Relaxed structures: BaCd2As2

In BaCd2As2, every Ba atom was replaced by Ca, Sr or Eu. Each began in the structure of BaCd2As2, and the atoms and the lattice relaxed within its symmetry.

EuCd2As2 (P-3m1), held on the lattice of BaCd2As2, spin-polarized, relaxed in PBEsol (VASP):
{"group": "P-3m1", "cell": {"a": 4.503, "c": 7.606}, "sites": [["As", "2d", "1/3", "2/3", 0.753], ["Cd", "2d", "1/3", "2/3", 0.3659], ["Eu", "1a", 0, 0, 0]]}
